Computed properties of As2FeAlO6 (C2/m)

As2FeAlO6 was modelled from Bi2FeAlO6 (C2/m; itself made from BiFeO3 by substitution) by replacing Bi by As.

VASP relaxed the cell in PBEsol, with PBE PAW potentials (O, Al, Fe, As), a 520 eV cutoff, Gaussian smearing of 0.1 eV. A copy was also relaxed with the machine-learned potential MACE-MPA-0.

Computing times, on virtual CPUs of a shared server
Method | k-points | One run
PBEsol (VASP) | 8×8×4 | 2.5 min on 4 CPUs
MACE-MPA-0 | n/a | under 1 s on 1 CPU
One run is the wall time to compute the 10-atom cell from scratch, at fixed geometry with those k-points, plus any analysis of its bands, orbitals and charges, which differs between methods.

A machine-learned potential finds that this structure, once disturbed, distorts and gains at least 302 meV per atom. In a related crystal, the spin moment per atom still moved on a denser k-mesh. PBEsol often misses the gap of magnetic compounds like this one. Bulk As2FeAlO6 was computed with parallel spins. At its relaxed geometry under PBEsol, one antiparallel start ends about 200 meV per magnetic atom higher, and no other order was tried.

data_As2FeAlO6
_symmetry_space_group_name_H-M 'C2/m'
_symmetry_Int_Tables_number 12
_cell_length_a 5.659
_cell_length_b 5.155
_cell_length_c 7.345
_cell_angle_alpha 90
_cell_angle_beta 90.03
_cell_angle_gamma 90
loop_
_atom_site_label
_atom_site_fract_x
_atom_site_fract_y
_atom_site_fract_z
O1 0.25 0.25 0.5
O2 0.5333 0 0.2528
O3 0.25 0.25 0
Al1 0 0.5 0.5
Fe1 0 0.5 0
As1 0.1494 0 0.746

Formation energy (eV/atom): PBEsol gives −1.365
Spin moment per atom (μB): PBEsol gives 0.24
Volume per atom (Å³): PBEsol gives 10.71, MACE-MPA-0 gives 11.92
Bulk modulus (GPa): MACE-MPA-0 gives 112

It has no band gap in PBEsol, and the states at the Fermi level are mainly Fe d.

At 0 K, MACE-MPA-0 finds it unstable, with imaginary vibration at the zone centre (down to 395i cm⁻¹).